Relaxed structures: Fe3O4

In Fe3O4, one Fe atom in 12 (4-fold site) was replaced by Br, Mo or W. All runs used one cell of 28 atoms, in which the atoms and the lattice relaxed.

Fe3O4 (Fd-3m), spin-polarized, relaxed in PBEsol:
{"group": "Fd-3m", "origin": 2, "cell": {"a": 8.046}, "sites": [["Fe", "8b", 0.125, 0.125, 0.625], ["Fe", "16c", 0, 0, 0], ["O", "32e", 0.0116, 0.0116, 0.2384]]}

Br substituting for Fe (4-fold site) in Fe3O4 (Fd-3m), 1 in 12, spin-polarized, relaxed in PBEsol:
28
Lattice="-5.9454 0 0 0 -5.6999 0 0 0 8.2431" pbc="T T T"
O -4.863 -4.278 0.019
O -1.086 -4.278 0.019
Fe -0.002 -2.776 0.092
Fe -0.002 -0.081 0.092
O -4.573 -1.428 0.186
O -1.377 -1.428 0.186
Br -2.975 -4.278 0.287
O -0.002 -2.686 2.026
O -0.002 -0.171 2.026
Fe -4.432 -1.428 2.126
Fe -1.517 -1.428 2.126
O -2.975 -2.583 2.274
O -2.975 -0.274 2.274
Fe -0.002 -4.278 3.062
O -4.273 -4.278 4.043
O -1.677 -4.278 4.043
Fe -2.975 -2.833 4.101
O -4.33 -1.428 4.057
O -1.619 -1.428 4.057
Fe -2.975 -0.024 4.101
Fe -0.002 -1.428 5.162
O -2.975 -5.694 5.985
O -2.975 -2.863 5.985
Fe -4.479 -4.278 6.068
Fe -1.471 -4.278 6.068
O -0.002 -5.692 6.398
O -0.002 -2.865 6.398
Fe -2.975 -1.428 7.286

Br substituting for Fe (4-fold site) in Fe3O4 (Fd-3m), 1 in 12, spin-polarized, relaxed in r2SCAN (doubtful):
28
Lattice="-6.1269 0 0 0 -6.0117 0 0 0 8.5732" pbc="T T T"
Fe -0.002 -2.925 0.039
Fe -0.002 -0.088 0.039
O -4.66 -1.507 0.09
O -1.471 -1.507 0.09
Br -3.066 -4.512 0.227
O -0.002 -2.906 2.116
O -0.002 -0.107 2.116
Fe -4.545 -1.507 2.228
Fe -1.587 -1.507 2.228
O -3.066 -2.788 2.407
O -3.066 -0.225 2.407
Fe -0.002 -4.512 3.203
Fe -3.066 -3.011 4.3
O -4.551 -1.507 4.29
O -1.58 -1.507 4.29
Fe -3.066 -0.002 4.3
O -4.547 -4.512 4.375
O -1.584 -4.512 4.375
Fe -0.002 -1.507 5.374
O -3.066 -5.982 6.298
O -3.066 -3.043 6.298
Fe -4.617 -4.512 6.404
Fe -1.514 -4.512 6.404
O -0.002 -5.959 6.487
O -0.002 -3.066 6.487
Fe -3.066 -1.507 7.519
O -4.972 -4.512 8.464
O -1.159 -4.512 8.464

Mo substituting for Fe (4-fold site) in Fe3O4 (Fd-3m), 1 in 12, spin-polarized, relaxed in PBEsol:
28
Lattice="-5.9747 0 0 0 -5.9746 0 0 0 8.4548" pbc="T T T"
O -4.48 -4.476 0.025
O -1.525 -4.476 0.025
O -4.48 -1.488 0.149
O -1.525 -1.488 0.149
Mo -3.003 -4.476 1.071
O -0.015 -5.953 1.994
O -0.015 -2.999 1.994
O -3.003 -5.953 2.117
O -3.003 -2.999 2.117
Fe -4.668 -1.488 2.183
Fe -1.338 -1.488 2.183
Fe -0.015 -4.476 3.198
O -4.395 -4.476 4.237
O -1.61 -4.476 4.237
O -4.411 -1.488 4.152
O -1.594 -1.488 4.152
Fe -3.003 -5.97 4.352
Fe -3.003 -2.981 4.352
Fe -0.015 -1.488 5.298
Fe -4.496 -4.476 6.245
Fe -1.509 -4.476 6.245
O -3.003 -5.869 6.36
O -0.015 -5.884 6.445
O -3.003 -3.082 6.36
O -0.015 -3.067 6.445
Fe -3.003 -1.488 7.399
Fe -0.015 -2.811 8.414
Fe -0.015 -0.166 8.414

W substituting for Fe (4-fold site) in Fe3O4 (Fd-3m), 1 in 12, spin-polarized, relaxed in PBEsol:
{"group": "C2", "cell": {"a": 8.474, "b": 8.475, "c": 8.469, "beta": 90.01}, "sites": [["Fe", "2b", 0, 0.7499, 0.5], ["Fe", "4c", 0.108, 0.6418, 0.1329], ["Fe", "4c", 0.108, 0.8578, 0.8671], ["Fe", "4c", 0.125, 0.125, 0.6095], ["Fe", "4c", 0.1251, 0.3747, 0.3905], ["Fe", "4c", 0.2499, 0.4998, 0.7486], ["O", "4c", 0.1161, 0.3661, 0.6273], ["O", "4c", 0.1162, 0.1335, 0.3727], ["O", "4c", 0.1229, 0.3727, 0.123], ["O", "4c", 0.123, 0.1269, 0.8769], ["O", "4c", 0.1274, 0.6224, 0.8924], ["O", "4c", 0.1274, 0.8772, 0.1076], ["O", "4c", 0.1324, 0.6174, 0.3645], ["O", "4c", 0.1324, 0.8823, 0.6355], ["W", "2a", 0, 0.2498, 0]]}

W substituting for Fe (4-fold site) in Fe3O4 (Fd-3m), 1 in 12, spin-polarized, relaxed in r2SCAN:
{"group": "C2", "cell": {"a": 8.537, "b": 8.546, "c": 8.467, "beta": 90.04}, "sites": [["Fe", "2b", 0, 0.2501, 0.5], ["Fe", "4c", 0.1068, 0.3568, 0.8647], ["Fe", "4c", 0.1069, 0.1436, 0.1356], ["Fe", "4c", 0.1232, 0.6259, 0.6092], ["Fe", "4c", 0.124, 0.8747, 0.3901], ["Fe", "4c", 0.2496, 0.0002, 0.75], ["O", "4c", 0.1165, 0.8663, 0.6291], ["O", "4c", 0.117, 0.6338, 0.3706], ["O", "4c", 0.1218, 0.8718, 0.1218], ["O", "4c", 0.1219, 0.6283, 0.8781], ["O", "4c", 0.1269, 0.1231, 0.8932], ["O", "4c", 0.1273, 0.3774, 0.107], ["O", "4c", 0.1343, 0.3848, 0.6343], ["O", "4c", 0.1343, 0.1157, 0.3658], ["W", "2a", 0, 0.7499, 0]]}
